Relaxed structures: Ge2Bi2Te5

One point defect at a time was put into Ge2Bi2Te5: Bi vacancy (site 3 of 4); Bi-on-Te antisite (site 5 of 10); Te vacancy (site 6 of 10). The perfect cell has 36 atoms. Its lattice was held, and the atoms relaxed.

A neutral Bi vacancy (site 3 of 4) in Ge2Bi2Te5 (P1), 36-atom cell, relaxed in PBEsol:
35
Lattice="6.8059 0.0318 6.8157 -6.7315 9.1338 -0.0236 -6.7743 -6.1473 6.7713" pbc="T T T"
Te -3.979 6.045 1.151
Ge -4.279 2.923 1.399
Ge -1.075 -0.075 2.538
Te -8.078 6.19 2.633
Te -1.381 2.988 2.803
Bi -5.284 -0.251 3.893
Te 1.396 0.04 3.884
Te -5.34 2.995 3.999
Bi -5.245 6.062 3.978
Te -2.742 0.562 5.46
Te -9.4 3.325 5.616
Te -2.555 6.637 5.61
Te -6.775 0.097 6.721
Te -13.419 2.914 6.734
Bi -0.053 -0.129 6.776
Ge -7.007 2.938 6.823
Te 0.065 3.151 6.825
Te -6.67 5.943 6.803
Bi -6.745 -3.107 6.947
Ge -0.011 6.031 6.934
Ge -4.193 0.13 7.854
Te -3.858 -2.713 8.006
Te 2.865 0.14 8.038
Ge -10.886 2.647 7.966
Ge -4.206 5.698 8.071
Te -4.461 3.006 8.731
Te -8.147 3.111 9.295
Te -1.44 -0.143 9.53
Ge -1.196 -3.221 9.741
Bi -7.96 -0.009 9.743
Bi -1.478 2.931 9.683
Te 1.455 -3.218 10.722
Bi -5.134 -2.783 10.79
Te -5.207 0.188 10.919
Te -2.559 -3.637 12.147

A neutral Bi-on-Te antisite (site 5 of 10) in Ge2Bi2Te5 (P1), 36-atom cell, relaxed in PBEsol:
36
Lattice="6.8059 0.0318 6.8157 -6.7315 9.1338 -0.0236 -6.7743 -6.1473 6.7713" pbc="T T T"
Te -4.009 6.113 1.15
Ge -4.214 2.917 1.331
Te -8.053 6.165 2.65
Te -1.382 2.986 2.774
Ge -1.277 -0.083 2.977
Te 1.425 -0.043 3.906
Bi -5.256 -0.145 4.011
Te -5.288 2.987 3.996
Bi 1.58 2.954 4.02
Bi -5.242 5.959 4.03
Te -2.592 0.387 5.4
Te -9.403 3.466 5.589
Te -2.533 6.595 5.587
Te -6.715 0.09 6.774
Te 0.088 3.123 6.799
Te -6.66 5.966 6.815
Bi -0.249 8.993 6.764
Bi -6.748 -3.272 6.898
Bi 0.044 -0.143 6.902
Ge -6.93 2.909 6.872
Ge -0.006 5.947 6.969
Ge -11.167 2.688 7.885
Te -3.984 3.097 7.914
Te -3.86 -2.925 8.025
Ge -4.139 5.836 8.037
Ge -4.185 -0.114 8.089
Te 2.929 0.144 8.066
Te -8.168 3.137 9.374
Te -1.381 -0.076 9.548
Ge -1.286 -3.104 9.713
Bi -8.103 -0.102 9.654
Bi -1.428 3.003 9.666
Te 1.425 -3.1 10.723
Te -5.239 -0.059 10.793
Bi -5.444 2.932 10.878
Te -2.549 -2.606 12.17

A neutral Te vacancy (site 6 of 10) in Ge2Bi2Te5 (P1), 36-atom cell, relaxed in PBEsol:
35
Lattice="6.8059 0.0318 6.8157 -6.7315 9.1338 -0.0236 -6.7743 -6.1473 6.7713" pbc="T T T"
Te -0.033 -0.006 0.135
Ge -3.868 2.808 1.245
Te -4.02 6.162 1.154
Te -8.149 6.141 2.613
Te -1.507 2.952 2.747
Ge -1.227 -0.002 2.84
Bi -5.363 6.148 3.81
Bi -5.14 0.055 4.026
Bi 1.644 3.106 4.04
Te 1.246 0.072 4.086
Te -5.368 3.079 4.157
Te -2.636 -0.497 5.531
Te -9.483 3.475 5.538
Te -2.585 5.637 5.606
Bi -6.779 -2.933 6.819
Te -6.734 0.095 6.824
Ge -6.96 3.193 6.807
Te -6.729 6.003 6.873
Ge -0.241 6.393 6.858
Bi -0.122 0.603 7.085
Ge -10.877 2.877 7.901
Ge -4.171 5.854 7.931
Te -4.045 2.989 7.995
Ge -4.126 -0.086 8.065
Te 2.766 0.033 8.071
Te -3.938 -3.016 8.161
Bi -1.139 2.907 9.354
Ge -1.08 -3.049 9.506
Te -8.171 3.136 9.462
Bi -8.094 0.055 9.568
Te -1.46 -0.118 9.654
Bi -5.292 3.023 10.712
Te 1.398 -3.024 10.794
Te -5.291 0 10.888
Te -2.637 -3.742 12.271
